Relaxed structures: BeSiP2

In BeSiP2, a fraction x of the P atoms was replaced by As. Every composition used one cell of 8 atoms with 4 of these sites, and the atoms and the lattice relaxed.

BeSiP2 (I-42d), relaxed in HSE06 (our DFT code):
{"group": "I-42d", "cell": {"a": 5.104, "c": 10.181}, "sites": [["Be", "4a", 0, 0, 0], ["P", "8d", 0.2358, 0.25, 0.125], ["Si", "4b", 0, 0, 0.5]]}

BeSiP2 (I-42d), relaxed in PBEsol (GPAW):
{"group": "I-42d", "cell": {"a": 5.104, "c": 10.183}, "sites": [["Be", "4a", 0, 0, 0], ["P", "8d", 0.2341, 0.25, 0.125], ["Si", "4b", 0, 0, 0.5]]}

BeSiP2 (I-42d), relaxed in PBEsol+D3(BJ)-ATM (our DFT code):
{"group": "I-42d", "cell": {"a": 5.053, "c": 10.087}, "sites": [["Be", "4a", 0, 0, 0], ["P", "8d", 0.2323, 0.25, 0.125], ["Si", "4b", 0, 0, 0.5]]}

BeSiP2 (I-42d), relaxed in GAM (VASP):
{"group": "I-42d", "cell": {"a": 5.112, "c": 10.171}, "sites": [["Be", "4a", 0, 0, 0], ["P", "8d", 0.2408, 0.25, 0.125], ["Si", "4b", 0, 0, 0.5]]}

BeSiP2 (I-42d), relaxed in r2SCAN+D4 (VASP):
{"group": "I-42d", "cell": {"a": 5.097, "c": 10.16}, "sites": [["Be", "4a", 0, 0, 0], ["P", "8d", 0.2368, 0.25, 0.125], ["Si", "4b", 0, 0, 0.5]]}

BeSiP2 (I-42d), relaxed in r2SCAN0 (VASP):
{"group": "I-42d", "cell": {"a": 5.094, "c": 10.153}, "sites": [["Be", "4a", 0, 0, 0], ["P", "8d", 0.2379, 0.25, 0.125], ["Si", "4b", 0, 0, 0.5]]}

Be2Si2AsP3 (C2), relaxed in GAM (VASP):
{"group": "C2", "cell": {"a": 11.518, "b": 5.175, "c": 5.185, "beta": 116.51}, "sites": [["As", "2b", 0, 0.3599, 0.5], ["Be", "4c", 0.1291, 0.1167, 0.3686], ["P", "2a", 0, 0.8865, 0], ["P", "4c", 0.25, 0.3768, 0.2573], ["Si", "4c", 0.1273, 0.6333, 0.884]]}

Be2Si2As3P (C2), relaxed in GAM (VASP):
{"group": "C2", "cell": {"a": 11.841, "b": 5.328, "c": 5.317, "beta": 116.46}, "sites": [["As", "2a", 0, 0.1141, 0], ["As", "4c", 0.2499, 0.1266, 0.7656], ["Be", "4c", 0.1208, 0.8661, 0.8597], ["P", "2b", 0, 0.6329, 0.5], ["Si", "4c", 0.1227, 0.3838, 0.3799]]}

BeSiAs2 (I-42d), relaxed in HSE06 (our DFT code):
{"group": "I-42d", "cell": {"a": 5.326, "c": 10.635}, "sites": [["As", "8d", 0.2324, 0.25, 0.125], ["Be", "4a", 0, 0, 0], ["Si", "4b", 0, 0, 0.5]]}

BeSiAs2 (I-42d), relaxed in GAM (VASP):
{"group": "I-42d", "cell": {"a": 5.396, "c": 10.757}, "sites": [["As", "8d", 0.2365, 0.25, 0.125], ["Be", "4a", 0, 0, 0], ["Si", "4b", 0, 0, 0.5]]}

BeSiAs2 (I-42d), relaxed in r2SCAN+D4 (VASP):
{"group": "I-42d", "cell": {"a": 5.318, "c": 10.614}, "sites": [["As", "8d", 0.2328, 0.25, 0.125], ["Be", "4a", 0, 0, 0], ["Si", "4b", 0, 0, 0.5]]}

BeSiAs2 (I-42d), relaxed in r2SCAN0 (VASP):
{"group": "I-42d", "cell": {"a": 5.305, "c": 10.584}, "sites": [["As", "8d", 0.2344, 0.25, 0.125], ["Be", "4a", 0, 0, 0], ["Si", "4b", 0, 0, 0.5]]}
